Relaxed structures: GeSeTe

One point defect at a time was put into GeSeTe: Ge vacancy; Se vacancy; Te-on-Se antisite. The perfect cell has 36 atoms. Its lattice was held, and the atoms relaxed.

GeSeTe (C2), relaxed in PBEsol (GPAW):
{"group": "C2", "cell": {"a": 11.701, "b": 6.057, "c": 5.791, "beta": 119.67}, "sites": [["Ge", "4c", 0.1214, 0.2502, 0.8713], ["Se", "2a", 0, 0.0103, 0], ["Se", "2b", 0, 0.4902, 0.5], ["Te", "4c", 0.2496, 0.9995, 0.7168]]}

A neutral Ge vacancy in GeSeTe (C2), 36-atom cell, relaxed in PBEsol (GPAW):
35
Lattice="-9.0861 2.8957 5.0835 9.0861 2.8957 5.0835 0 11.5826 0" pbc="T T T"
Se 1.648 2.815 2.52
Se 4.413 5.932 2.473
Se -1.606 5.623 2.623
Se 1.587 9.039 2.736
Se -1.681 11.576 2.697
Ge -2.991 7.246 3.732
Ge 3.152 12.921 3.709
Ge 2.999 7.327 3.801
Ge -2.955 13.278 3.997
Te 1.322 11.261 4.669
Te -4.941 11.565 4.684
Te 7.364 5.732 4.842
Te 1.361 5.69 4.938
Te 7.467 11.486 4.973
Te -4.512 5.667 5.087
Te -7.602 8.886 5.059
Te -1.573 8.948 5.083
Te 4.309 3.093 5.233
Te 4.396 8.979 5.205
Te -7.811 3.273 5.299
Te -0.077 13.384 6.135
Ge -6.088 13.21 6.293
Ge -6.078 7.273 6.377
Ge -0.088 7.269 6.382
Ge 5.926 7.265 6.382
Ge 6.056 13.134 6.399
Se 4.58 5.604 7.411
Se -1.403 5.6 7.507
Se 4.634 11.55 7.535
Se -1.436 11.641 7.455
Se -4.45 14.47 7.475
Se 1.426 8.675 7.606
Se 1.649 14.416 7.847
Ge -0.014 10.175 8.778
Ge 0.102 15.967 8.924

A neutral Se vacancy in GeSeTe (C2), 36-atom cell, relaxed in PBEsol (GPAW):
35
Lattice="-9.0861 2.8957 5.0835 9.0861 2.8957 5.0835 0 11.5826 0" pbc="T T T"
Se -1.594 5.791 2.542
Se 4.483 5.791 2.542
Se 1.643 8.84 2.526
Se -1.655 11.583 2.542
Se 1.643 2.743 2.558
Se -4.487 8.685 2.616
Ge 3.055 12.557 3.458
Ge 3.03 7.293 3.737
Ge -3.048 7.191 3.831
Ge -3.012 13.125 3.788
Te 4.505 14.271 4.803
Te 1.32 11.264 4.93
Te -4.66 5.539 5.012
Te 1.511 5.644 5.011
Te 7.5 5.629 4.999
Te -1.434 3.164 5.064
Te 7.652 11.315 5.103
Te -7.766 3.214 5.237
Te -7.575 8.834 5.156
Te -1.587 8.85 5.168
Te 4.427 8.939 5.155
Te -4.582 11.789 5.364
Ge 6.039 7.287 6.336
Ge 0.103 13.082 6.338
Ge -6.056 7.185 6.43
Ge 0.027 7.242 6.408
Ge 6.074 12.936 6.378
Ge -6.031 13.504 6.708
Se 4.599 5.793 7.55
Se 1.495 8.687 7.625
Se -1.361 11.627 7.583
Se 1.575 14.478 7.625
Se -1.361 5.747 7.667
Ge 0.027 10.132 8.843
Ge 0.103 15.874 8.912

A neutral Te-on-Se antisite in GeSeTe (C2), 36-atom cell, relaxed in PBEsol (GPAW):
36
Lattice="-9.0861 2.8957 5.0835 9.0861 2.8957 5.0835 0 11.5826 0" pbc="T T T"
Se -1.578 5.791 2.542
Se 4.468 5.791 2.542
Se 1.549 8.655 2.524
Se -1.572 11.583 2.542
Se -4.489 2.906 2.582
Se 1.549 2.928 2.56
Ge 3.016 7.239 3.774
Ge -3.034 7.255 3.759
Ge -3.042 13.008 3.778
Ge 3.016 13.111 3.831
Te -7.522 3.064 5.03
Te -1.493 3.062 5.046
Te -1.491 8.883 5.044
Te -4.551 11.32 5.022
Te 4.535 3.159 5.145
Te -4.521 5.615 5.101
Te 1.524 5.598 5.109
Te 7.596 5.595 5.123
Te -7.562 8.88 5.057
Te 4.565 8.864 5.066
Te 1.564 11.414 5.137
Te 7.593 11.416 5.121
Ge -6.07 12.95 6.336
Ge -6.07 7.239 6.393
Ge -0.025 7.23 6.384
Ge 6.053 7.224 6.408
Ge -0.022 13.008 6.404
Ge 6.044 13.053 6.389
Se -1.494 5.791 7.613
Se 1.416 8.687 7.625
Se -1.494 11.583 7.637
Se 4.597 11.572 7.585
Te -4.428 14.478 7.625
Se 1.42 14.478 7.625
Ge -0.022 15.948 8.846
Ge -0.025 10.143 8.866
